Relaxed structures: UCu4Al8

One point defect at a time was put into UCu4Al8: U-on-Al antisite (12-fold site); U-on-Cu antisite; B interstitial. The perfect cell has 26 atoms. In each cell the atoms and the lattice relaxed.

A neutral U-on-Al antisite (12-fold site) in UCu4Al8 (I4/mmm), 26-atom cell, spin-polarized, relaxed in PBEsol:
26
Lattice="-4.3692 4.5362 2.4645 4.3692 4.5362 2.4645 -4.3692 4.5962 -7.4954" pbc="T T T"
Cu -6.494 6.804 -6.284
Al -2.56 4.581 -5.005
Al -4.418 6.467 -4.985
Al -5.78 9.025 -5.023
Al -3.095 8.982 -5.005
Cu -2.23 2.509 -3.754
Cu -2.241 6.832 -3.762
Cu -6.599 11.19 -3.793
Al -0.048 7.232 -2.561
Al -4.385 7.739 -2.559
Al -1.411 4.674 -2.523
Al -1.903 9.117 -2.541
Al -4.385 10.495 -2.523
Cu -2.086 2.499 -1.273
Cu -2.124 6.894 -1.262
Cu -2.241 11.403 -1.32
Al 0.076 5.928 -0.112
Al -3.095 9.253 -0.077
Al -2.459 4.551 -0.025
Al -4.257 6.785 -0.038
Al 0.076 3.174 0.061
U -0.178 9.106 0.292
Cu -2.086 6.603 1.222
U -1.548 9.087 2.439
Al 0.112 6.854 2.452
U -0.178 9.069 4.586

A neutral U-on-Cu antisite in UCu4Al8 (I4/mmm), 26-atom cell, spin-polarized, relaxed in PBEsol:
26
Lattice="-4.5588 4.6481 2.5398 4.4687 4.448 2.7191 -4.7766 4.3855 -7.5584" pbc="T T T"
Cu -2.074 7.009 -5.74
Al -2.69 4.514 -5.192
Al -4.596 6.38 -5.169
Al -6.039 8.594 -5.059
Al -3.354 8.929 -4.77
Cu -2.492 2.323 -3.804
Cu -2.631 11.049 -3.579
Cu -2.573 6.625 -3.47
Al -1.607 4.45 -2.576
Al -4.81 7.619 -2.596
Al -0.202 6.98 -2.357
Al -2.124 8.93 -2.327
Al -4.679 10.352 -2.239
Cu -2.423 6.824 -1.027
Cu -2.501 11.094 -1.021
Al -0.449 3.243 -0.055
Al -2.768 4.497 -0.103
Al -4.786 6.581 -0.09
Al -0.24 5.921 0.223
Al -3.394 9.023 0.241
U -0.282 8.965 0.206
Cu 2.038 6.714 1.408
U -2.755 6.463 1.914
U -4.408 4.779 2.381
Al -0.057 7.009 2.714
Al -2.209 9.185 2.707

A neutral B interstitial in UCu4Al8 (I4/mmm), 26-atom cell, spin-polarized, relaxed in PBEsol:
{"group": "C2/m", "cell": {"a": 10.19, "b": 8.845, "c": 10.098, "beta": 119.68}, "sites": [["Al", "4g", 0, 0.2157, 0], ["Al", "4h", 0, 0.2308, 0.5], ["Al", "4i", 0.1533, 0.5, 0.0752], ["Al", "4i", 0.1572, 0.5, 0.5795], ["Al", "4i", 0.2133, 0, 0.1054], ["Al", "4i", 0.2313, 0, 0.6173], ["Al", "8j", 0.0039, 0.3452, 0.7529], ["B", "2c", 0, 0, 0.5], ["Cu", "4e", 0.25, 0.25, 0], ["Cu", "4f", 0.25, 0.25, 0.5], ["Cu", "8j", 0.2434, 0.2449, 0.2472], ["U", "4i", 0.0021, 0, 0.7446]]}
